Relaxed structures: ScInAl2N4

In ScInAl2N4, every In atom was replaced by Ga or Y. Each began in the structure of ScInAl2N4, and the atoms and the lattice relaxed within its symmetry.

ScGaAl2N4 (P2/m), relaxed in r2SCAN (VASP):
{"group": "P2/m", "cell": {"a": 5.124, "b": 2.988, "c": 5.173, "beta": 109.18}, "sites": [["Al", "1b", 0, 0.5, 0], ["Al", "1d", 0.5, 0, 0], ["Ga", "1c", 0, 0, 0.5], ["N", "2m", 0.2396, 0, 0.2306], ["N", "2n", 0.2472, 0.5, 0.7673], ["Sc", "1h", 0.5, 0.5, 0.5]]}

ScYAl2N4 (P2/m), relaxed in r2SCAN (VASP):
{"group": "P2/m", "cell": {"a": 5.352, "b": 3.123, "c": 5.41, "beta": 109.6}, "sites": [["Al", "1b", 0, 0.5, 0], ["Al", "1c", 0, 0, 0.5], ["N", "2m", 0.2245, 0, 0.2497], ["N", "2n", 0.2203, 0.5, 0.7315], ["Sc", "1h", 0.5, 0.5, 0.5], ["Y", "1d", 0.5, 0, 0]]}

ScYAl2N4 (P2/m), held on the lattice of ScInAl2N4, relaxed in r2SCAN (VASP):
{"group": "P2/m", "cell": {"a": 5.258, "b": 3.062, "c": 5.333, "beta": 109.18}, "sites": [["Al", "1b", 0, 0.5, 0], ["Al", "1d", 0.5, 0, 0], ["N", "2m", 0.2502, 0, 0.2238], ["N", "2n", 0.268, 0.5, 0.7821], ["Sc", "1h", 0.5, 0.5, 0.5], ["Y", "1c", 0, 0, 0.5]]}
